Relaxed structures: Sn2S3Te

A uniaxial stress strained Sn2S3Te along [1-100]. Positive strain is tensile. Indices refer to the conventional cell of the ordered crystal (P3m1). The atoms and the rest of the lattice relaxed, so that the only stress is the imposed one.

Sn2S3Te (P3m1), relaxed in rev-vdW-DF2 (VASP):
{"group": "P3m1", "cell": {"a": 3.766, "c": 12.305}, "sites": [["S", "1a", 0, 0, 0.0194], ["S", "1a", 0, 0, 0.4832], ["S", "1c", "2/3", "1/3", 0.2451], ["Sn", "1b", "1/3", "2/3", 0.3633], ["Sn", "1c", "2/3", "1/3", 0.9008], ["Te", "1b", "1/3", "2/3", 0.7382]]}

Sn2S3Te (P3m1), -3% uniaxial strain along [1-100], relaxed in rev-vdW-DF2 (VASP):
{"group": "Cm", "cell": {"a": 6.331, "b": 3.826, "c": 12.365, "beta": 90.14}, "sites": [["S", "2a", 0.0137, 0, 0.9812], ["S", "2a", 0.1604, 0.5, 0.7545], ["S", "2a", 0.4902, 0.5, 0.5162], ["Sn", "2a", 0.176, 0.5, 0.0995], ["Sn", "2a", 0.3251, 0, 0.6362], ["Te", "2a", 0.3346, 0, 0.2623]]}

Sn2S3Te (P3m1), -1.5% uniaxial strain along [1-100], relaxed in rev-vdW-DF2 (VASP):
{"group": "Cm", "cell": {"a": 6.429, "b": 3.794, "c": 12.338, "beta": 90.03}, "sites": [["S", "2a", 0.0061, 0, 0.9808], ["S", "2a", 0.1636, 0.5, 0.7548], ["S", "2a", 0.4961, 0.5, 0.5167], ["Sn", "2a", 0.1707, 0.5, 0.0993], ["Sn", "2a", 0.3297, 0, 0.6366], ["Te", "2a", 0.3338, 0, 0.2619]]}

Sn2S3Te (P3m1), +1.5% uniaxial strain along [1-100], relaxed in rev-vdW-DF2 (VASP):
{"group": "Cm", "cell": {"a": 6.625, "b": 3.743, "c": 12.246, "beta": 90.08}, "sites": [["S", "2a", 0.0053, 0, 0.9809], ["S", "2a", 0.3302, 0, 0.7548], ["S", "2a", 0.4963, 0.5, 0.5166], ["Sn", "2a", 0.1632, 0.5, 0.6366], ["Sn", "2a", 0.3378, 0, 0.0997], ["Te", "2a", 0.1672, 0.5, 0.2615]]}

Sn2S3Te (P3m1), +3% uniaxial strain along [1-100], relaxed in rev-vdW-DF2 (VASP):
{"group": "Cm", "cell": {"a": 6.723, "b": 3.718, "c": 12.2, "beta": 90.36}, "sites": [["S", "2a", 0.011, 0, 0.9807], ["S", "2a", 0.3262, 0, 0.7549], ["S", "2a", 0.4905, 0.5, 0.5167], ["Sn", "2a", 0.1579, 0.5, 0.6368], ["Sn", "2a", 0.3445, 0, 0.0995], ["Te", "2a", 0.1698, 0.5, 0.2614]]}

Sn2S3Te (P3m1), +3% uniaxial strain along [1-100], other dimensions held, relaxed in rev-vdW-DF2 (VASP):
{"group": "Cm", "cell": {"a": 6.723, "b": 3.768, "c": 12.308, "beta": 90.0}, "sites": [["S", "2a", 0.0067, 0, 0.9826], ["S", "2a", 0.3289, 0, 0.7532], ["S", "2a", 0.4962, 0.5, 0.5183], ["Sn", "2a", 0.1624, 0.5, 0.6366], ["Sn", "2a", 0.3393, 0, 0.1001], ["Te", "2a", 0.1665, 0.5, 0.2591]]}
